Relaxed structures: Cd3Hg2Te5

In Cd3Hg2Te5, one Cd atom in 9 (site 3 of 3) was replaced by Zn, In or Bi. All runs used one cell of 30 atoms, in which the atoms and the lattice relaxed.

Cd3Hg2Te5 (Cm), relaxed in PBE (VASP):
{"group": "Cm", "cell": {"a": 8.128, "b": 4.694, "c": 19.349, "beta": 98.09}, "sites": [["Cd", "2a", 0.0002, 0, 0.0007], ["Cd", "2a", 0.3003, 0.5, 0.3993], ["Cd", "2a", 0.3999, 0, 0.2001], ["Hg", "2a", 0.1001, 0.5, 0.8005], ["Hg", "2a", 0.1999, 0, 0.5995], ["Te", "2a", 0.0499, 0, 0.1505], ["Te", "2a", 0.1501, 0.5, 0.9509], ["Te", "2a", 0.2496, 0, 0.7495], ["Te", "2a", 0.3497, 0.5, 0.5491], ["Te", "2a", 0.4503, 0, 0.3499]]}

Cd3Hg2Te5 (Cm), relaxed in r2SCAN (VASP):
{"group": "Cm", "cell": {"a": 8.047, "b": 4.647, "c": 19.13, "beta": 98.09}, "sites": [["Cd", "2a", 0.0003, 0, 0], ["Cd", "2a", 0.2995, 0.5, 0.3996], ["Cd", "2a", 0.4001, 0, 0.1999], ["Hg", "2a", 0.1, 0.5, 0.8001], ["Hg", "2a", 0.2, 0, 0.6], ["Te", "2a", 0.0501, 0, 0.1502], ["Te", "2a", 0.1505, 0.5, 0.9507], ["Te", "2a", 0.2499, 0, 0.7499], ["Te", "2a", 0.3498, 0.5, 0.5496], ["Te", "2a", 0.4496, 0, 0.35]]}

Zn substituting for Cd (site 3 of 3) in Cd3Hg2Te5 (Cm), 1 in 9, relaxed in PBE (VASP):
30
Lattice="-0.0015 8.0937 0.0012 7.0071 4.0456 0.0024 -2.3407 -1.3514 -19.0694" pbc="T T T"
Cd 0 2.691 -19.035
Cd 4.666 2.701 -19.034
Cd 2.324 6.738 -19.044
Te 0.014 2.686 -16.168
Te 4.668 2.716 -16.166
Te 2.314 6.732 -16.174
Cd -0.026 5.381 -15.201
Cd 4.666 5.421 -15.2
Cd 2.354 9.425 -15.2
Te -0.112 5.332 -12.332
Te 4.666 5.517 -12.331
Te 2.438 9.377 -12.331
Cd -0.006 -0.002 -11.466
Cd 2.33 4.043 -11.465
Zn 4.667 8.091 -11.466
Te 4.667 8.091 -8.76
Te -0.002 0.001 -8.605
Te 2.335 4.044 -8.604
Hg -0.033 2.717 -7.679
Hg 2.359 6.758 -7.678
Hg 4.67 10.753 -7.677
Te -0.01 2.707 -4.809
Te 2.342 6.749 -4.808
Te 4.673 10.778 -4.806
Hg 2.326 1.353 -3.821
Hg 0.006 5.4 -3.802
Hg 4.67 5.385 -3.82
Te 2.333 1.35 -0.943
Te 0.002 5.398 -0.925
Te 4.671 5.392 -0.942

In substituting for Cd (site 3 of 3) in Cd3Hg2Te5 (Cm), 1 in 9, relaxed in PBE (VASP):
30
Lattice="0.0019 8.189 -0.0001 7.0947 4.0961 -0.0003 -2.3643 -1.365 -19.063" pbc="T T T"
Te 0.001 2.73 -16.198
Te 4.73 2.731 -16.198
Te 2.369 6.826 -16.202
Cd 0.003 5.46 -15.304
Cd 4.731 5.463 -15.3
Cd 2.369 9.553 -15.3
Te 2.33 1.384 -12.395
Te 4.729 5.421 -12.395
Te 0.035 5.479 -12.398
Cd 2.364 4.095 -11.389
Cd 0.002 8.188 -11.389
In 4.732 8.191 -11.429
Te -0.001 0.003 -8.552
Te 2.367 4.093 -8.552
Te 4.727 8.188 -8.534
Hg 0.024 2.721 -7.609
Hg 4.734 2.755 -7.609
Hg 2.34 6.81 -7.603
Te -0.006 2.733 -4.738
Te 2.375 6.829 -4.733
Te 4.732 10.912 -4.739
Hg 2.358 1.372 -3.855
Hg 0.01 5.465 -3.859
Hg 4.733 5.451 -3.855
Te 2.363 1.366 -0.938
Te 0.002 5.46 -0.943
Te 4.73 5.459 -0.938
Cd 0 0 -0.033
Cd 2.365 4.095 -0.033
Cd 4.733 8.191 -0.039

Bi substituting for Cd (site 3 of 3) in Cd3Hg2Te5 (Cm), 1 in 9, spin-polarized, relaxed in PBE (VASP) (doubtful):
30
Lattice="0.0019 8.2172 -0.0018 7.1191 4.1102 -0.0037 -2.3655 -1.3657 -19.1981" pbc="T T T"
Te -0.006 2.744 -16.351
Te 2.385 6.855 -16.352
Te 4.749 10.949 -16.355
Cd 2.366 1.377 -15.465
Cd 0.013 5.485 -15.467
Cd 4.75 5.47 -15.467
Te 2.24 1.455 -12.554
Te 4.754 5.321 -12.556
Te 0.146 5.561 -12.56
Cd 2.379 4.116 -11.461
Cd 0.011 8.218 -11.461
Bi 4.75 8.22 -11.455
Te 2.368 4.12 -8.621
Te 0.008 8.207 -8.621
Te 4.756 8.223 -8.466
Hg 0.071 2.691 -7.608
Hg 4.74 2.825 -7.61
Hg 2.327 6.821 -7.611
Te 0.001 2.74 -4.738
Te 2.385 6.854 -4.743
Te 4.749 10.957 -4.742
Hg 2.37 1.379 -3.857
Hg 0.015 5.486 -3.879
Hg 4.753 5.472 -3.858
Te -0.002 5.477 -0.957
Te 2.371 1.368 -0.941
Te 4.744 5.478 -0.943
Cd 2.367 4.112 -0.053
Cd 0.001 8.21 -0.053
Cd 4.752 8.221 -0.053

Bi substituting for Cd (site 3 of 3) in Cd3Hg2Te5 (Cm), 1 in 9, spin-polarized, relaxed in r2SCAN (VASP):
30
Lattice="0.042 8.115 0.0284 7.0907 4.0938 0.0568 -2.4785 -1.4309 -18.986" pbc="T T T"
Te -0.149 2.632 -16.147
Te 2.258 6.697 -16.117
Te 4.625 10.74 -16.09
Cd 2.203 1.297 -15.257
Cd -0.099 5.337 -15.253
Cd 4.602 5.329 -15.229
Te 2.122 1.314 -12.395
Te 4.577 5.25 -12.367
Te 0.143 5.476 -12.362
Cd -0.165 0.018 -11.345
Cd 2.311 3.918 -11.317
Bi 4.827 8.181 -11.198
Te -0.029 0.003 -8.52
Te 2.365 4.043 -8.492
Te 4.791 8.16 -8.224
Hg 2.342 6.746 -7.577
Hg 0.101 2.652 -7.46
Hg 4.725 2.832 -7.432
Te 2.384 6.77 -4.706
Te 0.006 2.687 -4.636
Te 4.707 2.731 -4.607
Hg 0.046 5.42 -3.845
Hg 4.717 5.445 -3.76
Hg 2.403 9.453 -3.76
Te 0.003 5.395 -0.95
Te 4.715 5.424 -0.879
Te 2.383 9.462 -0.879
Cd 2.347 4.067 -0.032
Cd 4.747 8.134 0.004
Cd 7.115 12.184 0.025
